Relaxed structures: BiScSTe2

Sheets with different numbers of (0001) layers were taken from layered BiScSTe2, stacked as in the bulk. Indices refer to the conventional cell of the ordered crystal (R3m). Each sheet stands free in vacuum, and its atoms and in-plane lattice relaxed.

BiScSTe2 (R3m), relaxed in r2SCAN+rVV10 (VASP):
{"group": "R3m", "cell": {"a": 4.086, "c": 29.77}, "sites": [["Bi", "3a", 0, 0, 0.3921], ["S", "3a", 0, 0, 0.9902], ["Sc", "3a", 0, 0, 0.6098], ["Te", "3a", 0, 0, 0.2213], ["Te", "3a", 0, 0, 0.7866]]}

A sheet of BiScSTe2 (R3m), 1 layer, relaxed in PBE+D3(BJ) (VASP):
5
Lattice="4.0579 0 0 -2.029 3.5143 0 0 0 19.9469" pbc="T T F"
Te 0 2.343 6.557
Bi 2.029 1.171 8.422
S 0 0 10.31
Sc 0 2.343 11.795
Te 2.029 1.171 13.398

A sheet of BiScSTe2 (R3m), 1 layer, relaxed in r2SCAN+rVV10 (VASP):
5
Lattice="4.0949 0 0 -2.0474 3.5463 0 0 0 19.9469" pbc="T T F"
Te 0 2.364 6.571
Bi 2.047 1.182 8.407
S 0 0 10.297
Sc 0 2.364 11.816
Te 2.047 1.182 13.392

A sheet of BiScSTe2 (R3m), 2 layers, relaxed in PBE+D3(BJ) (VASP):
10
Lattice="4.0512 0 0 -2.0256 3.5084 0 0 0 29.6402" pbc="T T F"
Te 0 2.339 6.491
Bi 2.026 1.169 8.351
S 0 0 10.252
Sc 0 2.339 11.707
Te 2.026 1.169 13.328
Te 0 0 16.308
Bi 0 2.339 18.168
S 2.026 1.169 20.1
Sc 0 0 21.544
Te 0 2.339 23.183
